Relaxed structures: CuSiO3

In CuSiO3, one Cu atom in 6 was replaced by Na, Hf or Re. All runs used one cell of 30 atoms, in which the atoms and the lattice relaxed.

Hf substituting for Cu in CuSiO3 (P21/m), 1 in 6, spin-polarized, not the ground state, relaxed in r2SCAN+rVV10 (VASP):
{"group": "P-1", "cell": {"a": 5.395, "b": 7.329, "c": 9.024, "alpha": 84.8, "beta": 83.07, "gamma": 83.37}, "sites": [["Cu", "1b", 0, 0, 0.5], ["Cu", "2i", 0.3351, 0.6615, 0.501], ["Cu", "2i", 0.3388, 0.6552, 0.0007], ["Hf", "1a", 0, 0, 0], ["O", "2i", 0.0196, 0.7577, 0.6041], ["O", "2i", 0.0212, 0.7666, 0.8978], ["O", "2i", 0.0742, 0.5368, 0.2156], ["O", "2i", 0.2467, 0.1221, 0.8034], ["O", "2i", 0.3056, 0.9088, 0.102], ["O", "2i", 0.3331, 0.9054, 0.3965], ["O", "2i", 0.339, 0.4125, 0.6011], ["O", "2i", 0.36, 0.4265, 0.8987], ["O", "2i", 0.4078, 0.2044, 0.2183], ["Si", "2i", 0.1138, 0.3081, 0.2349], ["Si", "2i", 0.222, 0.3645, 0.7699], ["Si", "2i", 0.4478, 0.9756, 0.2338]]}

Hf substituting for Cu in CuSiO3 (P21/m), 1 in 6, spin-polarized, not the ground state, relaxed in rev-vdW-DF2 (VASP):
{"group": "P-1", "cell": {"a": 5.448, "b": 7.409, "c": 9.183, "alpha": 84.4, "beta": 82.54, "gamma": 83.33}, "sites": [["Cu", "1b", 0, 0, 0.5], ["Cu", "2i", 0.3313, 0.6628, 0.0008], ["Cu", "2i", 0.3343, 0.6603, 0.5009], ["Hf", "1a", 0, 0, 0], ["O", "2i", 0.0197, 0.7586, 0.6042], ["O", "2i", 0.0252, 0.7706, 0.8956], ["O", "2i", 0.0676, 0.5335, 0.211], ["O", "2i", 0.2513, 0.1254, 0.8085], ["O", "2i", 0.3016, 0.9072, 0.1025], ["O", "2i", 0.3302, 0.9039, 0.395], ["O", "2i", 0.3479, 0.4164, 0.6087], ["O", "2i", 0.3632, 0.4291, 0.9058], ["O", "2i", 0.4041, 0.2017, 0.2154], ["Si", "2i", 0.1105, 0.3056, 0.2339], ["Si", "2i", 0.2287, 0.3684, 0.7761], ["Si", "2i", 0.4443, 0.9733, 0.2324]]}

Re substituting for Cu in CuSiO3 (P21/m), 1 in 6, spin-polarized, not the ground state, relaxed in r2SCAN+rVV10 (VASP):
{"group": "P-1", "cell": {"a": 5.407, "b": 7.313, "c": 8.805, "alpha": 89.79, "beta": 89.72, "gamma": 83.13}, "sites": [["Cu", "1b", 0, 0, 0.5], ["Cu", "2i", 0.3284, 0.6624, 0.5051], ["Cu", "2i", 0.3454, 0.6588, 0.0037], ["O", "2i", 0.0107, 0.7555, 0.418], ["O", "2i", 0.0339, 0.7625, 0.1157], ["O", "2i", 0.071, 0.5361, 0.742], ["O", "2i", 0.2617, 0.1303, 0.2579], ["O", "2i", 0.3094, 0.9046, 0.5943], ["O", "2i", 0.3215, 0.9058, 0.8982], ["O", "2i", 0.3326, 0.4156, 0.0884], ["O", "2i", 0.3672, 0.4336, 0.3946], ["O", "2i", 0.4033, 0.2023, 0.7439], ["Re", "1a", 0, 0, 0], ["Si", "2i", 0.1126, 0.3079, 0.7363], ["Si", "2i", 0.2234, 0.3623, 0.2506], ["Si", "2i", 0.4467, 0.973, 0.7412]]}

Re substituting for Cu in CuSiO3 (P21/m), 1 in 6, spin-polarized, not the ground state, relaxed in rev-vdW-DF2 (VASP):
{"group": "P-1", "cell": {"a": 5.514, "b": 7.427, "c": 8.844, "alpha": 89.7, "beta": 89.63, "gamma": 82.3}, "sites": [["Cu", "1b", 0, 0, 0.5], ["Cu", "2i", 0.3319, 0.6648, 0.499], ["Cu", "2i", 0.3346, 0.6631, 0.0006], ["O", "2i", 0.0197, 0.7596, 0.5907], ["O", "2i", 0.0233, 0.759, 0.8959], ["O", "2i", 0.063, 0.5336, 0.2511], ["O", "2i", 0.2685, 0.1344, 0.749], ["O", "2i", 0.3125, 0.9057, 0.409], ["O", "2i", 0.3155, 0.9055, 0.1026], ["O", "2i", 0.3534, 0.4257, 0.9045], ["O", "2i", 0.3584, 0.4281, 0.5955], ["O", "2i", 0.3984, 0.1995, 0.2519], ["Re", "1a", 0, 0, 0], ["Si", "2i", 0.1098, 0.3067, 0.2576], ["Si", "2i", 0.2298, 0.3652, 0.7494], ["Si", "2i", 0.4431, 0.9716, 0.2579]]}
